Relaxed structures: Ga2PAs

One point defect at a time was put into Ga2PAs: P vacancy (site 1 of 2); As vacancy (site 1 of 2); Ga-on-As antisite (site 2 of 2). The perfect cell has 32 atoms. Its lattice was held, and the atoms relaxed.

A neutral P vacancy (site 1 of 2) in Ga2PAs (R3m), 32-atom cell, relaxed in LDA:
{"group": "R3m", "cell": {"a": 7.774, "c": 38.079}, "sites": [["As", "3a", 0, 0, 0.4993], ["As", "3a", 0, 0, 0.7491], ["As", "9b", 0, 0.5, 0.5015], ["As", "9b", 0.017, 0.5085, 0.7469], ["Ga", "3a", 0, 0, 0.0456], ["Ga", "3a", 0, 0, 0.3129], ["Ga", "3a", 0, 0, 0.5653], ["Ga", "3a", 0, 0, 0.8125], ["Ga", "9b", 0, 0.5, 0.5654], ["Ga", "9b", 0.0048, 0.5024, 0.062], ["Ga", "9b", 0.0048, 0.5024, 0.8112], ["Ga", "9b", 0.0058, 0.5029, 0.3148], ["P", "3a", 0, 0, 0.2516], ["P", "9b", 0.0025, 0.5013, 0.0005], ["P", "9b", 0.1678, 0.3356, 0.5861]]}

A neutral As vacancy (site 1 of 2) in Ga2PAs (R3m), 32-atom cell, relaxed in LDA:
{"group": "R3m", "cell": {"a": 7.774, "c": 38.079}, "sites": [["As", "3a", 0, 0, 0.2492], ["As", "9b", 0.1671, 0.3343, 0.3347], ["As", "9b", 0.1683, 0.3366, 0.5836], ["Ga", "3a", 0, 0, 0.0593], ["Ga", "3a", 0, 0, 0.3129], ["Ga", "3a", 0, 0, 0.5613], ["Ga", "3a", 0, 0, 0.8123], ["Ga", "9b", 0.0001, 0.5001, 0.5602], ["Ga", "9b", 0.0013, 0.5006, 0.0649], ["Ga", "9b", 0.0023, 0.5011, 0.8118], ["Ga", "9b", 0.1759, 0.3518, 0.6479], ["P", "3a", 0, 0, 0.4982], ["P", "3a", 0, 0, 0.7509], ["P", "9b", 0.0001, 0.5001, 0.4987], ["P", "9b", 0.0042, 0.5021, 0.7497]]}

A neutral Ga-on-As antisite (site 2 of 2) in Ga2PAs (R3m), 32-atom cell, relaxed in LDA:
{"group": "R3m", "cell": {"a": 7.774, "c": 38.079}, "sites": [["As", "3a", 0, 0, 0.0012], ["As", "9b", 0.0002, 0.5001, 0.0019], ["As", "9b", 0.1671, 0.3342, 0.5825], ["Ga", "3a", 0, 0, 0.0649], ["Ga", "3a", 0, 0, 0.2516], ["Ga", "3a", 0, 0, 0.3131], ["Ga", "3a", 0, 0, 0.5602], ["Ga", "3a", 0, 0, 0.8118], ["Ga", "9b", 0.0012, 0.5006, 0.3129], ["Ga", "9b", 0.1669, 0.3338, 0.1456], ["Ga", "9b", 0.1674, 0.3348, 0.3985], ["Ga", "9b", 0.1685, 0.3371, 0.8922], ["P", "3a", 0, 0, 0.4989], ["P", "3a", 0, 0, 0.751], ["P", "9b", 0.0016, 0.5008, 0.498], ["P", "9b", 0.1668, 0.3336, 0.0843]]}
